Zr12Ag2ZnGa (Fm-3)

This crystal was built from Zr6AgGa (Pm-3) by replacing 50% of the Ga by Zn in an ordered pattern.

We optimised the atoms and lattice with plane-wave r2SCAN in VASP, keeping the symmetry. For comparison we relaxed it with PBEsol (VASP), the machine-learned potential PET-MAD-S 1.6 and BEEF-vdW (VASP).

Computing times, on virtual CPUs of a shared Intel Xeon server
Method | k-points | One run
r2SCAN (VASP) | 6×6×6 | 4.5 min on 12 CPUs
PBEsol (VASP) | 6×6×6 | 2.3 min on 4 CPUs
BEEF-vdW (VASP) | 6×6×6 | 3 min on 8 CPUs
PET-MAD-S 1.6 | n/a | under 1 s on 1 CPU
One run is the wall time to compute the 16-atom cell from scratch, at fixed geometry with those k-points, plus any analysis of its bands, orbitals and charges, which differs between methods.

BEEF-vdW is a GGA with nonlocal correlation for dispersion forces, fitted with surface chemistry in mind. The density of states is a broadened average over interpolated bands, and can be 20% or more from the value at the Fermi level itself.

The crystal is cubic (Fm-3). Its primitive cell in fractional coordinates:
a, b, c = 7.802, 7.802, 7.802 Å; α, β, γ = 120°, 120°, 90°
Zn 0.25 0.75 0.5
Ga 0.75 0.25 0.5
Zr 0.1247 0.1249 0.5
Zr 0.6249 0.6247 0.5
Zr 0.8751 0.8753 0.5
Zr 0.3753 0.3751 0.5
Zr 0.8751 0.6247 0.9998
Zr 0.3753 0.1249 0.0002
Zr 0.1247 0.3751 0.9998
Zr 0.6249 0.8753 0.0002
Zr 0.3753 0.8753 0.2504
Zr 0.8751 0.3751 0.2504
Zr 0.6249 0.1249 0.7496
Zr 0.1247 0.6247 0.7496
Ag 0 0 0
Ag 0.5 0.5 0

Property | r2SCAN | PBEsol | PET-MAD-S 1.6 | BEEF-vdW
Formation energy (eV/atom) | −0.134 | −0.165 | −0.113 | −0.101
Volume per atom (Å³) | 20.99 | 20.23 | 21.06 | 21.27
Bulk modulus (GPa) | n/a | n/a | 93 | n/a
Density of states within 0.4 eV of E_F (states/eV per atom) | 0.95 | 0.99 | n/a | 1.07

It has no band gap in r2SCAN, and the states at the Fermi level are mainly Zr d.

At 0 K, PET-MAD-S 1.6 finds no imaginary vibration at the zone centre.